Relaxed structures from a DFT study of H on N's site in Si3N4 (P31c)

They can include metastable forms and reference structures, such as a clean host or a free molecule. Learned potentials proposed many of the starting structures, and made any amorphous part.

A periodic cell (HN47Si36, charge -1, net moment 1 μB), relaxed in HSE06:
84
Lattice="3.8763 -6.7139 5.6197 -7.7525 0 5.6197 -3.8763 -6.7139 -5.6197" pbc="T T T"
H -3.07 -6.644 -3.883
N -2.615 -8.907 -2.576
N -6.402 -6.713 -2.587
N -2.699 -4.568 -2.61
N -1.696 -11.123 -1.261
N -5.03 -9.357 -1.295
N -3.891 -6.71 -1.317
N -1.04 -6.394 -1.301
N -5.606 -4.388 -1.297
N -1.183 -2.636 -1.269
Si -3.578 -8.409 -1.229
N -8.804 -6.416 -1.245
Si -5.524 -6.127 -1.234
Si -2.583 -5.576 -1.224
Si -1.387 -9.93 -0.021
Si -6.164 -9.626 -0.013
Si -7.914 -7.309 -0.037
Si -0.246 -7.247 -0.011
Si -5.256 -3.28 -0.009
Si -2.344 -2.888 0.013
N -2.664 -8.768 0.177
N -6.284 -6.756 0.172
N -2.715 -4.591 0.189
N -1.217 -10.588 1.55
N -5.588 -9.039 1.534
N -1.043 -7.022 1.531
N -5.066 -4.098 1.526
N -1.776 -2.325 1.536
Si -2.582 -7.829 1.63
Si -5.514 -7.3 1.624
N -8.557 -7.199 1.552
N -3.892 -6.708 1.615
Si -3.585 -5.01 1.626
Si -1.531 -0.471 1.643
Si 0.095 -11.758 1.664
Si -10.14 -7.923 1.662
N -3.922 -11.19 2.513
N -7.787 -4.489 2.489
N -0.02 -4.487 2.496
Si -4.138 -12.884 2.822
Si -2.366 -10.496 2.806
Si -5.265 -10.159 2.83
Si -7.948 -6.187 2.797
Si -0.244 -6.167 2.818
Si 1.566 -3.876 2.814
Si -6.214 -3.837 2.805
Si -9.153 -3.454 2.806
Si -1.382 -3.437 2.777
N -2.753 -8.822 3.029
N -6.301 -6.673 3.024
N 1.411 -6.673 3.035
N -2.644 -4.623 3.018
N -6.584 -2.152 3.04
N -6.527 -11.342 3.051
N -1.054 -6.428 4.342
N -5.574 -4.41 4.329
N -5.082 -9.34 4.364
Si -2.572 -5.603 4.447
Si -6.464 -12.315 4.508
Si -3.613 -8.416 4.469
N -3.895 -6.713 4.48
Si -5.514 -6.133 4.458
Si 2.216 -6.141 4.494
Si -7.46 -1.729 4.493
N -3.848 -2.28 5.242
N -0.042 -8.957 5.3
N -7.777 -8.921 5.269
Si -6.24 -9.617 5.639
Si -0.251 -7.277 5.638
Si -5.196 -3.3 5.599
N -2.664 -8.837 5.843
N -6.351 -6.726 5.84
N 1.364 -6.734 5.84
N -2.671 -4.596 5.842
N -6.462 -2.146 5.83
N -6.645 -11.287 5.861
N -5.033 -4.115 7.144
N -5.6 -9.023 7.155
N -1.078 -7.022 7.161
Si -2.592 -7.853 7.276
Si -5.536 -7.294 7.27
N -3.902 -6.727 7.297
Si -3.564 -5.032 7.273
N -3.9 -6.739 10.186

A periodic cell (HN47Si36, charge +1, net moment 1 μB), relaxed in DD-RSH-CAM:
84
Lattice="3.8763 -6.7139 5.6197 -7.7525 0 5.6197 -3.8763 -6.7139 -5.6197" pbc="T T T"
H -4.233 -6.981 -3.967
N -2.678 -8.825 -2.615
N -6.381 -6.692 -2.584
N -2.586 -4.549 -2.573
N -1.696 -11.097 -1.279
N -5.034 -9.329 -1.287
N -3.87 -6.706 -1.296
N -8.789 -6.395 -1.273
N -1.013 -6.399 -1.289
N -5.568 -4.4 -1.283
N -1.149 -2.593 -1.254
Si -3.565 -8.41 -1.185
Si -5.503 -6.128 -1.197
Si -2.545 -5.592 -1.186
Si -1.335 -9.972 -0.017
Si -6.171 -9.592 0.002
Si -7.93 -7.25 -0.032
Si -0.215 -7.25 0.003
Si -5.238 -3.275 0.003
Si -2.341 -2.911 -0.028
N -2.609 -8.805 0.197
N -6.291 -6.743 0.192
N -2.701 -4.591 0.189
N -1.131 -10.842 1.521
N -5.562 -9.016 1.531
N -8.679 -7.009 1.534
N -1.02 -7.005 1.528
N -5.028 -4.079 1.539
N -1.804 -2.382 1.537
Si 0.421 -11.587 1.642
Si -2.547 -7.825 1.632
Si -5.492 -7.284 1.635
N -3.866 -6.713 1.61
Si -3.563 -5.012 1.635
Si -10.164 -7.822 1.657
Si -1.823 -0.684 1.652
N -3.872 -11.175 2.503
N -0.004 -4.463 2.513
N -7.725 -4.449 2.528
Si -4.135 -12.849 2.807
Si -2.299 -10.54 2.811
Si -5.217 -10.136 2.808
Si -0.224 -6.152 2.811
Si -7.925 -6.127 2.826
Si -6.158 -3.797 2.826
Si 1.565 -3.821 2.8
Si -1.369 -3.459 2.816
Si -9.046 -3.393 2.824
N -6.485 -11.314 3.025
N -2.662 -8.852 3.008
N -6.294 -6.651 3.021
N 1.429 -6.654 3.028
N -2.627 -4.621 3.022
N -6.569 -2.113 3.04
N -5.024 -9.303 4.327
N -1.042 -6.404 4.33
Si -3.547 -8.4 4.439
N -5.556 -4.376 4.357
Si -6.429 -12.28 4.462
N -3.868 -6.706 4.458
Si -5.487 -6.116 4.457
Si 2.225 -6.119 4.476
Si -2.563 -5.586 4.452
Si -7.437 -1.668 4.482
N -0.023 -8.957 5.294
N -7.739 -8.936 5.333
N -3.863 -2.223 5.315
Si -6.148 -9.541 5.615
Si -0.267 -7.276 5.599
Si -5.205 -3.256 5.628
N -6.501 -11.235 5.822
N -2.625 -8.81 5.831
N 1.374 -6.758 5.828
N -6.32 -6.737 5.828
N -2.679 -4.56 5.829
N -6.473 -2.052 5.852
N -1.04 -7.015 7.148
N -5.543 -8.998 7.162
N -5.027 -4.071 7.159
Si -2.57 -7.825 7.264
Si -5.504 -7.263 7.268
N -3.876 -6.692 7.296
Si -3.554 -4.995 7.263
N -3.884 -6.677 10.196

A periodic cell (HN47Si36, charge +1, atomic moments summing to 0.5 μB), relaxed in r2SCAN:
84
Lattice="3.8763 -6.7139 5.6197 -7.7525 0 5.6197 -3.8763 -6.7139 -5.6197" pbc="T T T"
H -4.218 -6.984 -3.962
N -2.67 -8.816 -2.61
N -6.379 -6.702 -2.576
N -2.596 -4.543 -2.567
N -1.7 -11.095 -1.283
N -5.033 -9.331 -1.291
N -3.869 -6.705 -1.291
N -8.785 -6.39 -1.274
N -1.008 -6.396 -1.29
N -5.569 -4.399 -1.29
N -1.149 -2.595 -1.255
Si -3.566 -8.411 -1.181
Si -5.501 -6.126 -1.192
Si -2.542 -5.593 -1.183
Si -1.339 -9.978 -0.016
Si -6.173 -9.6 -0.006
Si -7.929 -7.248 -0.034
Si -0.209 -7.247 -0.001
Si -5.244 -3.275 -0.003
Si -2.341 -2.915 -0.031
N -2.619 -8.817 0.203
N -6.293 -6.728 0.201
N -2.685 -4.598 0.198
N -1.124 -10.851 1.521
N -5.564 -9.019 1.524
N -8.682 -7.007 1.533
N -1.019 -7.007 1.524
N -5.03 -4.074 1.537
N -1.799 -2.38 1.535
Si 0.423 -11.617 1.642
Si -2.546 -7.827 1.632
Si -5.491 -7.287 1.636
N -3.865 -6.713 1.612
Si -3.567 -5.009 1.636
Si -10.184 -7.801 1.661
Si -1.815 -0.681 1.655
N -3.871 -11.175 2.479
N -0.005 -4.463 2.487
N -7.727 -4.447 2.503
Si -4.133 -12.851 2.801
Si -2.297 -10.535 2.802
Si -5.221 -10.137 2.801
Si -0.221 -6.154 2.806
Si -7.919 -6.129 2.823
Si -6.159 -3.792 2.824
Si 1.563 -3.814 2.795
Si -1.374 -3.462 2.812
Si -9.052 -3.392 2.82
N -6.499 -11.301 3.035
N -2.643 -8.844 3.016
N -6.293 -6.669 3.028
N 1.425 -6.672 3.042
N -2.643 -4.613 3.029
N -6.554 -2.107 3.053
N -5.021 -9.304 4.323
N -1.037 -6.398 4.33
Si -3.544 -8.403 4.442
N -5.563 -4.377 4.359
Si -6.428 -12.28 4.463
N -3.868 -6.707 4.463
Si -5.49 -6.116 4.462
Si 2.226 -6.115 4.48
Si -2.562 -5.585 4.457
Si -7.44 -1.668 4.487
N -0.024 -8.956 5.273
N -7.741 -8.939 5.315
N -3.865 -2.223 5.293
Si -6.148 -9.549 5.607
Si -0.261 -7.273 5.598
Si -5.214 -3.249 5.624
N -6.481 -11.244 5.832
N -2.638 -8.82 5.843
N -6.319 -6.724 5.841
N 1.376 -6.739 5.839
N -2.668 -4.569 5.841
N -6.49 -2.056 5.866
N -1.04 -7.017 7.146
N -5.545 -9.001 7.155
N -5.028 -4.063 7.157
Si -2.571 -7.827 7.27
Si -5.504 -7.267 7.277
N -3.876 -6.692 7.302
Si -3.558 -4.993 7.27
N -3.883 -6.676 10.203

A periodic cell (HN47Si36, charge -1, atomic moments summing to 0.5 μB), relaxed in r2SCAN:
84
Lattice="3.8763 -6.7139 5.6197 -7.7525 0 5.6197 -3.8763 -6.7139 -5.6197" pbc="T T T"
H -3.065 -6.629 -3.881
N -2.612 -8.9 -2.572
N -6.397 -6.721 -2.583
N -2.707 -4.566 -2.605
N -1.7 -11.122 -1.263
N -5.029 -9.36 -1.294
N -3.891 -6.711 -1.309
N -1.037 -6.39 -1.3
N -5.611 -4.389 -1.295
N -1.183 -2.639 -1.269
Si -3.58 -8.41 -1.225
N -8.799 -6.412 -1.245
Si -5.524 -6.127 -1.23
Si -2.582 -5.576 -1.221
Si -1.39 -9.93 -0.022
Si -6.164 -9.63 -0.014
Si -7.913 -7.306 -0.035
Si -0.242 -7.246 -0.012
Si -5.26 -3.278 -0.01
Si -2.343 -2.891 0.012
N -2.67 -8.772 0.181
N -6.285 -6.75 0.178
N -2.709 -4.595 0.194
N -1.213 -10.591 1.548
N -5.591 -9.04 1.534
N -1.041 -7.024 1.531
N -5.064 -4.093 1.527
N -1.779 -2.323 1.536
Si -2.582 -7.828 1.631
Si -5.514 -7.301 1.627
N -8.562 -7.202 1.552
N -3.893 -6.708 1.616
Si -3.586 -5.01 1.628
Si -1.526 -0.466 1.641
Si 0.097 -11.765 1.665
Si -10.151 -7.918 1.661
N -3.92 -11.191 2.506
N -7.787 -4.489 2.482
N -0.02 -4.486 2.489
Si -4.13 -12.888 2.819
Si -2.364 -10.493 2.803
Si -5.268 -10.163 2.827
Si -7.947 -6.19 2.795
Si -0.24 -6.169 2.816
Si 1.565 -3.868 2.812
Si -6.214 -3.832 2.803
Si -9.158 -3.457 2.804
Si -1.385 -3.438 2.776
N -2.747 -8.819 3.032
N -6.302 -6.681 3.027
N 1.412 -6.682 3.037
N -2.65 -4.621 3.021
N -6.579 -2.147 3.042
N -6.533 -11.341 3.052
N -1.051 -6.425 4.341
N -5.578 -4.409 4.329
N -5.081 -9.345 4.362
Si -2.571 -5.605 4.448
Si -6.461 -12.317 4.507
Si -3.614 -8.417 4.469
N -3.895 -6.714 4.479
Si -5.514 -6.132 4.458
Si 2.217 -6.14 4.492
Si -7.462 -1.729 4.492
N -3.848 -2.279 5.237
N -0.041 -8.957 5.294
N -7.777 -8.922 5.263
Si -6.241 -9.623 5.637
Si -0.246 -7.274 5.636
Si -5.2 -3.297 5.597
N -2.67 -8.838 5.845
N -6.349 -6.721 5.843
N 1.366 -6.728 5.84
N -2.667 -4.601 5.845
N -6.469 -2.147 5.831
N -6.64 -11.293 5.862
N -5.032 -4.11 7.144
N -5.605 -9.025 7.154
N -1.073 -7.025 7.16
Si -2.59 -7.852 7.276
Si -5.535 -7.296 7.27
N -3.902 -6.727 7.296
Si -3.566 -5.032 7.273
N -3.9 -6.739 10.18
